Relaxed structures: BSe

Sheets with different numbers of (0001) layers were taken from layered BSe, stacked as in the bulk. Each sheet stands free in vacuum, and its atoms and in-plane lattice relaxed.

BSe (P-3m1), relaxed in HSE06+D3 (VASP):
{"group": "P-3m1", "cell": {"a": 3.234, "c": 7.326}, "sites": [["B", "2c", 0, 0, 0.115], ["Se", "2d", "1/3", "2/3", 0.7606]]}

BSe (P-3m1), relaxed in rVV10 (our DFT code):
{"group": "P-3m1", "cell": {"a": 3.297, "c": 7.121}, "sites": [["B", "2c", 0, 0, 0.1181], ["Se", "2d", "1/3", "2/3", 0.2497]]}

BSe (P-3m1), relaxed in LDA (CP2K):
{"group": "P-3m1", "cell": {"a": 3.226, "c": 7.123}, "sites": [["B", "2c", 0, 0, 0.1172], ["Se", "2d", "1/3", "2/3", 0.7536]]}

A sheet of BSe (P-3m1), 1 layer, relaxed in HSE06+D3 (VASP):
4
Lattice="3.2354 0 0 -1.6177 2.8019 0 0 0 16.556" pbc="T T F"
Se 1.618 0.934 6.522
B 0 0 7.435
B 0 0 9.121
Se 0 1.868 10.034

A sheet of BSe (P-3m1), 1 layer, relaxed in rVV10 (our DFT code):
4
Lattice="3.2925 0 0 -1.6463 2.8514 0 0 0 16.556" pbc="T T F"
Se 1.646 0.95 6.498
B 0 0 7.436
B 0 0 9.119
Se 0 1.901 10.058

A sheet of BSe (P-3m1), 1 layer, relaxed in r2SCAN+D3(BJ) (our DFT code):
4
Lattice="3.252 0 0 -1.626 2.8163 0 0 0 16.556" pbc="T T F"
Se 1.626 0.939 6.518
B 0 0 7.437
B 0 0 9.118
Se 0 1.878 10.038

A sheet of BSe (P-3m1), 1 layer, relaxed in r2SCAN+D4 (VASP):
4
Lattice="3.2528 0 0 -1.6264 2.817 0 0 0 16.556" pbc="T T F"
Se 1.626 0.939 6.517
B 0 0 7.437
B 0 0 9.119
Se 0 1.878 10.039

A sheet of BSe (P-3m1), 1 layer, relaxed in LDA (CP2K):
4
Lattice="3.2216 0 0 -1.6108 2.79 0 0 0 16.556" pbc="T T F"
Se 1.611 0.93 6.521
B 0 0 7.443
B 0 0 9.113
Se 0 1.86 10.035

A sheet of BSe (P-3m1), 2 layers, relaxed in rVV10 (our DFT code):
8
Lattice="3.2949 0 0 -1.6475 2.8535 0 0 0 23.6761" pbc="T T F"
Se 1.647 0.951 6.502
B 0 0 7.439
B 0 0 9.122
Se 0 1.902 10.06
Se 1.647 0.951 13.616
B 0 0 14.554
B 0 0 16.237
Se 0 1.902 17.175

A sheet of BSe (P-3m1), 2 layers, relaxed in LDA (CP2K):
8
Lattice="3.224 0 0 -1.612 2.792 0 0 0 23.6761" pbc="T T F"
Se 1.612 0.931 6.531
B 0 0 7.452
B 0 0 9.122
Se 0 1.861 10.043
Se 1.612 0.931 13.633
B 0 0 14.554
B 0 0 16.224
Se 0 1.861 17.145

A sheet of BSe (P-3m1), 3 layers, relaxed in HSE06+D3 (VASP):
12
Lattice="3.2345 0 0 -1.6173 2.8012 0 0 0 30.7962" pbc="T T F"
Se 1.617 0.934 6.289
B 0 0 7.202
B 0 0 8.887
Se 0 1.867 9.799
Se 1.617 0.934 13.644
B 0 0 14.556
B 0 0 16.24
Se 0 1.867 17.152
Se 1.617 0.934 20.997
B 0 0 21.909
B 0 0 23.594
Se 0 1.867 24.507

A sheet of BSe (P-3m1), 3 layers, relaxed in rVV10 (our DFT code):
12
Lattice="3.2957 0 0 -1.6478 2.8541 0 0 0 30.7962" pbc="T T F"
Se 1.648 0.951 6.502
B 0 0 7.439
B 0 0 9.122
Se 0 1.903 10.06
Se 1.648 0.951 13.62
B 0 0 14.557
B 0 0 16.239
Se 0 1.903 17.176
Se 1.648 0.951 20.737
B 0 0 21.674
B 0 0 23.357
Se 0 1.903 24.295

A sheet of BSe (P-3m1), 3 layers, relaxed in r2SCAN+D3(BJ) (our DFT code):
12
Lattice="3.2519 0 0 -1.6259 2.8162 0 0 0 30.7962" pbc="T T F"
Se 1.626 0.939 6.47
B 0 0 7.389
B 0 0 9.069
Se 0 1.877 9.988
Se 1.626 0.939 13.641
B 0 0 14.558
B 0 0 16.238
Se 0 1.877 17.156
Se 1.626 0.939 20.808
B 0 0 21.727
B 0 0 23.407
Se 0 1.877 24.326

A sheet of BSe (P-3m1), 3 layers, relaxed in r2SCAN+D4 (VASP):
12
Lattice="3.2538 0 0 -1.6269 2.8179 0 0 0 30.7962" pbc="T T F"
Se 1.627 0.939 6.407
B 0 0 7.327
B 0 0 9.009
Se 0 1.879 9.929
Se 1.627 0.939 13.637
B 0 0 14.557
B 0 0 16.239
Se 0 1.879 17.159
Se 1.627 0.939 20.867
B 0 0 21.787
B 0 0 23.469
Se 0 1.879 24.389

A sheet of BSe (P-3m1), 3 layers, relaxed in LDA (CP2K):
12
Lattice="3.2247 0 0 -1.6123 2.7927 0 0 0 30.7962" pbc="T T F"
Se 1.612 0.931 6.523
B 0 0 7.443
B 0 0 9.114
Se 0 1.862 10.034
Se 1.612 0.931 13.643
B 0 0 14.563
B 0 0 16.233
Se 0 1.862 17.153
Se 1.612 0.931 20.762
B 0 0 21.683
B 0 0 23.353
Se 0 1.862 24.274
